Relaxed structures: Ni6Pd2Sn3Sb

A uniaxial stress strained Ni6Pd2Sn3Sb along [001]. Positive strain is tensile. Indices refer to the conventional cell of the ordered crystal (Pmm2). The atoms and the rest of the lattice relaxed, so that the only stress is the imposed one.

Ni6Pd2Sn3Sb (Pmm2), relaxed in r2SCAN+rVV10:
{"group": "Pmm2", "cell": {"a": 4.311, "b": 5.057, "c": 8.74}, "sites": [["Ni", "1a", 0, 0, 0.9996], ["Ni", "1b", 0, 0.5, 0.4992], ["Ni", "2g", 0, 0.249, 0.7506], ["Ni", "2g", 0, 0.2504, 0.2504], ["Pd", "1c", 0.5, 0, 0.8339], ["Pd", "1d", 0.5, 0.5, 0.3316], ["Sb", "1c", 0.5, 0, 0.1673], ["Sn", "1a", 0, 0, 0.5019], ["Sn", "1b", 0, 0.5, 0.9987], ["Sn", "1d", 0.5, 0.5, 0.6659]]}

Ni6Pd2Sn3Sb (Pmm2), -0.5% uniaxial strain along [001], relaxed in r2SCAN:
{"group": "Pmm2", "cell": {"a": 4.335, "b": 5.088, "c": 8.727}, "sites": [["Ni", "1a", 0, 0, 0.9994], ["Ni", "1b", 0, 0.5, 0.4991], ["Ni", "2g", 0, 0.2497, 0.2509], ["Ni", "2g", 0, 0.2498, 0.751], ["Pd", "1c", 0.5, 0, 0.8325], ["Pd", "1d", 0.5, 0.5, 0.3299], ["Sb", "1c", 0.5, 0, 0.1672], ["Sn", "1a", 0, 0, 0.5028], ["Sn", "1b", 0, 0.5, 0.9997], ["Sn", "1d", 0.5, 0.5, 0.6657]]}

Ni6Pd2Sn3Sb (Pmm2), -0.5% uniaxial strain along [001], relaxed in PBEsol:
{"group": "Pmm2", "cell": {"a": 4.304, "b": 5.068, "c": 8.695}, "sites": [["Ni", "1a", 0, 0, 0.9992], ["Ni", "1b", 0, 0.5, 0.4988], ["Ni", "2g", 0, 0.2492, 0.7511], ["Ni", "2g", 0, 0.2503, 0.2509], ["Pd", "1c", 0.5, 0, 0.8328], ["Pd", "1d", 0.5, 0.5, 0.3301], ["Sb", "1c", 0.5, 0, 0.1671], ["Sn", "1a", 0, 0, 0.5024], ["Sn", "1b", 0, 0.5, 0.9997], ["Sn", "1d", 0.5, 0.5, 0.6659]]}

Ni6Pd2Sn3Sb (Pmm2), -0.5% uniaxial strain along [001], relaxed in r2SCAN+rVV10:
{"group": "Pmm2", "cell": {"a": 4.314, "b": 5.07, "c": 8.696}, "sites": [["Ni", "1a", 0, 0, 0.9994], ["Ni", "1b", 0, 0.5, 0.499], ["Ni", "2g", 0, 0.2497, 0.2509], ["Ni", "2g", 0, 0.2498, 0.751], ["Pd", "1c", 0.5, 0, 0.8324], ["Pd", "1d", 0.5, 0.5, 0.33], ["Sb", "1c", 0.5, 0, 0.1672], ["Sn", "1a", 0, 0, 0.5028], ["Sn", "1b", 0, 0.5, 0.9997], ["Sn", "1d", 0.5, 0.5, 0.6658]]}

Ni6Pd2Sn3Sb (Pmm2), -0.5% uniaxial strain along [001], relaxed in HSE06:
{"group": "Pmm2", "cell": {"a": 4.332, "b": 5.093, "c": 8.681}, "sites": [["Ni", "1a", 0, 0, 0.0009], ["Ni", "1b", 0, 0.5, 0.4992], ["Ni", "2g", 0, 0.2463, 0.251], ["Ni", "2g", 0, 0.2524, 0.751], ["Pd", "1c", 0.5, 0, 0.833], ["Pd", "1d", 0.5, 0.5, 0.3253], ["Sb", "1c", 0.5, 0, 0.1673], ["Sn", "1a", 0, 0, 0.504], ["Sn", "1b", 0, 0.5, 0.0015], ["Sn", "1d", 0.5, 0.5, 0.6648]]}

Ni6Pd2Sn3Sb (Pmm2), +0.5% uniaxial strain along [001], relaxed in r2SCAN:
{"group": "Pmm2", "cell": {"a": 4.328, "b": 5.062, "c": 8.814}, "sites": [["Ni", "1a", 0, 0, 0.9998], ["Ni", "1b", 0, 0.5, 0.4995], ["Ni", "2g", 0, 0.2484, 0.7501], ["Ni", "2g", 0, 0.251, 0.25], ["Pd", "1c", 0.5, 0, 0.8354], ["Pd", "1d", 0.5, 0.5, 0.333], ["Sb", "1c", 0.5, 0, 0.1674], ["Sn", "1a", 0, 0, 0.5011], ["Sn", "1b", 0, 0.5, 0.9978], ["Sn", "1d", 0.5, 0.5, 0.6659]]}

Ni6Pd2Sn3Sb (Pmm2), +0.5% uniaxial strain along [001], relaxed in PBEsol:
{"group": "Pmm2", "cell": {"a": 4.296, "b": 5.042, "c": 8.783}, "sites": [["Ni", "1a", 0, 0, 0.9995], ["Ni", "1b", 0, 0.5, 0.4992], ["Ni", "2g", 0, 0.248, 0.7503], ["Ni", "2g", 0, 0.2515, 0.25], ["Pd", "1c", 0.5, 0, 0.8355], ["Pd", "1d", 0.5, 0.5, 0.333], ["Sb", "1c", 0.5, 0, 0.1673], ["Sn", "1a", 0, 0, 0.5009], ["Sn", "1b", 0, 0.5, 0.9979], ["Sn", "1d", 0.5, 0.5, 0.6661]]}

Ni6Pd2Sn3Sb (Pmm2), +0.5% uniaxial strain along [001], relaxed in r2SCAN+rVV10:
{"group": "Pmm2", "cell": {"a": 4.306, "b": 5.044, "c": 8.783}, "sites": [["Ni", "1a", 0, 0, 0.9998], ["Ni", "1b", 0, 0.5, 0.4994], ["Ni", "2g", 0, 0.2483, 0.7501], ["Ni", "2g", 0, 0.2511, 0.25], ["Pd", "1c", 0.5, 0, 0.8353], ["Pd", "1d", 0.5, 0.5, 0.3331], ["Sb", "1c", 0.5, 0, 0.1674], ["Sn", "1a", 0, 0, 0.5011], ["Sn", "1b", 0, 0.5, 0.9978], ["Sn", "1d", 0.5, 0.5, 0.666]]}

Ni6Pd2Sn3Sb (Pmm2), +0.5% uniaxial strain along [001], relaxed in HSE06:
{"group": "Pmm2", "cell": {"a": 4.327, "b": 5.062, "c": 8.768}, "sites": [["Ni", "1a", 0, 0, 0.0014], ["Ni", "1b", 0, 0.5, 0.4999], ["Ni", "2g", 0, 0.2482, 0.2498], ["Ni", "2g", 0, 0.2504, 0.7498], ["Pd", "1c", 0.5, 0, 0.8366], ["Pd", "1d", 0.5, 0.5, 0.3296], ["Sb", "1c", 0.5, 0, 0.1676], ["Sn", "1a", 0, 0, 0.5016], ["Sn", "1b", 0, 0.5, 0.9987], ["Sn", "1d", 0.5, 0.5, 0.6653]]}

Ni6Pd2Sn3Sb (Pmm2), +1% uniaxial strain along [001], relaxed in r2SCAN:
{"group": "Pmm2", "cell": {"a": 4.323, "b": 5.051, "c": 8.858}, "sites": [["Ni", "1a", 0, 0, 0], ["Ni", "1b", 0, 0.5, 0.4997], ["Ni", "2g", 0, 0.2478, 0.7497], ["Ni", "2g", 0, 0.2516, 0.2496], ["Pd", "1c", 0.5, 0, 0.8366], ["Pd", "1d", 0.5, 0.5, 0.3343], ["Sb", "1c", 0.5, 0, 0.1675], ["Sn", "1a", 0, 0, 0.5004], ["Sn", "1b", 0, 0.5, 0.9969], ["Sn", "1d", 0.5, 0.5, 0.666]]}

Ni6Pd2Sn3Sb (Pmm2), +1% uniaxial strain along [001], relaxed in PBEsol:
{"group": "Pmm2", "cell": {"a": 4.291, "b": 5.031, "c": 8.827}, "sites": [["Ni", "1a", 0, 0, 0.9997], ["Ni", "1b", 0, 0.5, 0.4993], ["Ni", "2g", 0, 0.2474, 0.7499], ["Ni", "2g", 0, 0.252, 0.2497], ["Pd", "1c", 0.5, 0, 0.8367], ["Pd", "1d", 0.5, 0.5, 0.3342], ["Sb", "1c", 0.5, 0, 0.1675], ["Sn", "1a", 0, 0, 0.5002], ["Sn", "1b", 0, 0.5, 0.9971], ["Sn", "1d", 0.5, 0.5, 0.6661]]}

Ni6Pd2Sn3Sb (Pmm2), +1% uniaxial strain along [001], relaxed in r2SCAN+rVV10:
{"group": "Pmm2", "cell": {"a": 4.302, "b": 5.033, "c": 8.827}, "sites": [["Ni", "1a", 0, 0, 0], ["Ni", "1b", 0, 0.5, 0.4996], ["Ni", "2g", 0, 0.2477, 0.7497], ["Ni", "2g", 0, 0.2517, 0.2496], ["Pd", "1c", 0.5, 0, 0.8366], ["Pd", "1d", 0.5, 0.5, 0.3345], ["Sb", "1c", 0.5, 0, 0.1675], ["Sn", "1a", 0, 0, 0.5003], ["Sn", "1b", 0, 0.5, 0.9969], ["Sn", "1d", 0.5, 0.5, 0.666]]}

Ni6Pd2Sn3Sb (Pmm2), +1% uniaxial strain along [001], relaxed in HSE06:
{"group": "Pmm2", "cell": {"a": 4.324, "b": 5.049, "c": 8.811}, "sites": [["Ni", "1a", 0, 0, 0.0018], ["Ni", "1b", 0, 0.5, 0.5003], ["Ni", "2g", 0, 0.249, 0.2493], ["Ni", "2g", 0, 0.2496, 0.7493], ["Pd", "1c", 0.5, 0, 0.8381], ["Pd", "1d", 0.5, 0.5, 0.3315], ["Sb", "1c", 0.5, 0, 0.1678], ["Sn", "1a", 0, 0, 0.5006], ["Sn", "1b", 0, 0.5, 0.9975], ["Sn", "1d", 0.5, 0.5, 0.6655]]}

Ni6Pd2Sn3Sb (Pmm2), +1% uniaxial strain along [001], other dimensions held, relaxed in r2SCAN:
{"group": "Pmm2", "cell": {"a": 4.332, "b": 5.074, "c": 8.858}, "sites": [["Ni", "1a", 0, 0, 0.9999], ["Ni", "1b", 0, 0.5, 0.4996], ["Ni", "2g", 0, 0.2482, 0.75], ["Ni", "2g", 0, 0.2512, 0.2499], ["Pd", "1c", 0.5, 0, 0.8358], ["Pd", "1d", 0.5, 0.5, 0.3335], ["Sb", "1c", 0.5, 0, 0.1675], ["Sn", "1a", 0, 0, 0.5009], ["Sn", "1b", 0, 0.5, 0.9974], ["Sn", "1d", 0.5, 0.5, 0.666]]}

Ni6Pd2Sn3Sb (Pmm2), +1% uniaxial strain along [001], other dimensions held, relaxed in PBEsol:
{"group": "Pmm2", "cell": {"a": 4.3, "b": 5.055, "c": 8.827}, "sites": [["Ni", "1a", 0, 0, 0.9996], ["Ni", "1b", 0, 0.5, 0.4992], ["Ni", "2g", 0, 0.2477, 0.7502], ["Ni", "2g", 0, 0.2517, 0.2499], ["Pd", "1c", 0.5, 0, 0.8359], ["Pd", "1d", 0.5, 0.5, 0.3334], ["Sb", "1c", 0.5, 0, 0.1674], ["Sn", "1a", 0, 0, 0.5007], ["Sn", "1b", 0, 0.5, 0.9976], ["Sn", "1d", 0.5, 0.5, 0.6661]]}

Ni6Pd2Sn3Sb (Pmm2), +1% uniaxial strain along [001], other dimensions held, relaxed in r2SCAN+rVV10:
{"group": "Pmm2", "cell": {"a": 4.311, "b": 5.057, "c": 8.827}, "sites": [["Ni", "1a", 0, 0, 0.9998], ["Ni", "1b", 0, 0.5, 0.4995], ["Ni", "2g", 0, 0.2481, 0.75], ["Ni", "2g", 0, 0.2513, 0.2498], ["Pd", "1c", 0.5, 0, 0.8357], ["Pd", "1d", 0.5, 0.5, 0.3336], ["Sb", "1c", 0.5, 0, 0.1675], ["Sn", "1a", 0, 0, 0.5008], ["Sn", "1b", 0, 0.5, 0.9974], ["Sn", "1d", 0.5, 0.5, 0.666]]}

Ni6Pd2Sn3Sb (Pmm2), +1% uniaxial strain along [001], other dimensions held, relaxed in HSE06:
{"group": "Pmm2", "cell": {"a": 4.33, "b": 5.076, "c": 8.811}, "sites": [["Ni", "1a", 0, 0, 0.0016], ["Ni", "1b", 0, 0.5, 0.5], ["Ni", "2g", 0, 0.2483, 0.2497], ["Ni", "2g", 0, 0.2502, 0.7496], ["Pd", "1c", 0.5, 0, 0.8371], ["Pd", "1d", 0.5, 0.5, 0.33], ["Sb", "1c", 0.5, 0, 0.1677], ["Sn", "1a", 0, 0, 0.5014], ["Sn", "1b", 0, 0.5, 0.9984], ["Sn", "1d", 0.5, 0.5, 0.6653]]}
